Computed properties of MnFePtNi5 (Pmm2)

MnFePtNi5 was derived from MnFeCoNi5 (Pmm2; itself made from Ni3Fe by substitution) by replacing Co by Pt.

Structure relaxed by PBEsol in the program Quantum ESPRESSO. Also run on that structure: r2SCAN (VASP). Relaxed separately: the machine-learned potential PET-OMat-S.

Computing times, on virtual CPUs of a shared server
Method | k-points | One run
PBEsol (Quantum ESPRESSO) | 10×11×5 | 5.6 min on 16 CPUs
r2SCAN (VASP) | 10×11×5 | not given
PET-OMat-S | n/a | 1 s on 1 CPU
One run is the wall time to compute the 8-atom cell from scratch, at fixed geometry with those k-points, plus any analysis of its bands, orbitals and charges, which differs between methods.

The density of states is a broadened average over interpolated bands, and can be 20% or more from the value at the Fermi level itself. The formation energy's elemental references include antiferromagnetic fcc Mn. The spins were started parallel, and another order may lie lower.

The crystal is orthorhombic (Pmm2). Its primitive cell in POSCAR format:
MnFePtNi5
1.0
0 3.5758 0
3.5774 0 0
0 0 -7.1266
Mn Fe Pt Ni
1 1 1 5
Direct
0 0 0.4893
0 0 0.0116
0 0.5 0.7524
0.5 0 0.7549
0.5 0.5 0.0092
0 0.5 0.2459
0.5 0 0.2459
0.5 0.5 0.4908

At 0 K, PET-OMat-S finds no imaginary vibration in a supercell of 32 atoms.

Property | Method and value
Formation energy (eV/atom) | PBEsol gives −0.136, PET-OMat-S gives −0.156
Spin moment per atom (μB) | PBEsol gives 1.22, r2SCAN gives 1.34
Volume per atom (Å³) | PBEsol gives 11.40, PET-OMat-S gives 11.86
Bulk modulus (GPa) | PET-OMat-S gives 171
Density of states at E_F (states/eV per atom) | PBEsol gives 0.76, r2SCAN gives 0.46

It has no band gap in PBEsol, and the states at the Fermi level are mainly Ni d.